Relaxed structures: K2LaReN4

In K2LaReN4, every K atom was replaced by Na or Rb. Each began in the structure of K2LaReN4, and the atoms and the lattice relaxed within its symmetry.

K2LaReN4 (I-4), unstable to distortion according to a learned potential, relaxed in PBEsol (Quantum ESPRESSO):
{"group": "I-4", "cell": {"a": 6.075, "c": 8.629}, "sites": [["K", "2a", 0, 0, 0], ["K", "2d", 0, 0.5, 0.75], ["La", "2b", 0, 0, 0.5], ["N", "8g", 0.1503, 0.3003, 0.3667], ["Re", "2c", 0, 0.5, 0.25]]}

Na2LaReN4 (I-4), unstable to distortion according to a learned potential, relaxed in PBEsol (Quantum ESPRESSO):
{"group": "I-4", "cell": {"a": 5.379, "c": 9.64}, "sites": [["La", "2b", 0, 0, 0.5], ["N", "8g", 0.1928, 0.2984, 0.3572], ["Na", "2a", 0, 0, 0], ["Na", "2d", 0, 0.5, 0.75], ["Re", "2c", 0, 0.5, 0.25]]}

Na2LaReN4 (I-4), unstable to distortion according to a learned potential, relaxed in HSE06 (VASP):
{"group": "I-4", "cell": {"a": 5.407, "c": 9.64}, "sites": [["La", "2b", 0, 0, 0.5], ["N", "8g", 0.1909, 0.2998, 0.3569], ["Na", "2a", 0, 0, 0], ["Na", "2d", 0, 0.5, 0.75], ["Re", "2c", 0, 0.5, 0.25]]}

Rb2LaReN4 (I-4), unstable to distortion according to a learned potential, relaxed in r2SCAN (VASP) (doubtful: two programs disagree under PBEsol):
{"group": "I-4", "cell": {"a": 6.361, "c": 8.513}, "sites": [["La", "2b", 0, 0, 0.5], ["N", "8g", 0.1299, 0.2998, 0.3696], ["Rb", "2a", 0, 0, 0], ["Rb", "2d", 0, 0.5, 0.75], ["Re", "2c", 0, 0.5, 0.25]]}

Rb2LaReN4 (I-4), unstable to distortion according to a learned potential, relaxed in PBEsol (Quantum ESPRESSO) (doubtful: two programs disagree under PBEsol):
{"group": "I-4", "cell": {"a": 6.264, "c": 8.615}, "sites": [["La", "2b", 0, 0, 0.5], ["N", "8g", 0.1328, 0.2982, 0.3678], ["Rb", "2a", 0, 0, 0], ["Rb", "2d", 0, 0.5, 0.75], ["Re", "2c", 0, 0.5, 0.25]]}

Rb2LaReN4 (I-4), held on the lattice of K2LaReN4, relaxed in r2SCAN (VASP):
{"group": "I-4", "cell": {"a": 6.2, "c": 8.384}, "sites": [["La", "2b", 0, 0, 0.5], ["N", "8g", 0.1411, 0.2998, 0.3695], ["Rb", "2a", 0, 0, 0], ["Rb", "2d", 0, 0.5, 0.75], ["Re", "2c", 0, 0.5, 0.25]]}

Rb2LaReN4 (I-4), held on the lattice of K2LaReN4, relaxed in PBEsol (Quantum ESPRESSO):
{"group": "I-4", "cell": {"a": 6.075, "c": 8.627}, "sites": [["La", "2b", 0, 0, 0.5], ["N", "8g", 0.1439, 0.2969, 0.3661], ["Rb", "2a", 0, 0, 0], ["Rb", "2d", 0, 0.5, 0.75], ["Re", "2c", 0, 0.5, 0.25]]}

Rb2LaReN4 (I-4), held on the lattice of K2LaReN4, relaxed in HSE06 (VASP) (doubtful: it relaxed to a cell whose proportions differ from the given one's by over 8%):
{"group": "I-4", "cell": {"a": 6.077, "c": 8.92}, "sites": [["La", "2b", 0, 0, 0.5], ["N", "8g", 0.1379, 0.2949, 0.3631], ["Rb", "2a", 0, 0, 0], ["Rb", "2d", 0, 0.5, 0.75], ["Re", "2c", 0, 0.5, 0.25]]}
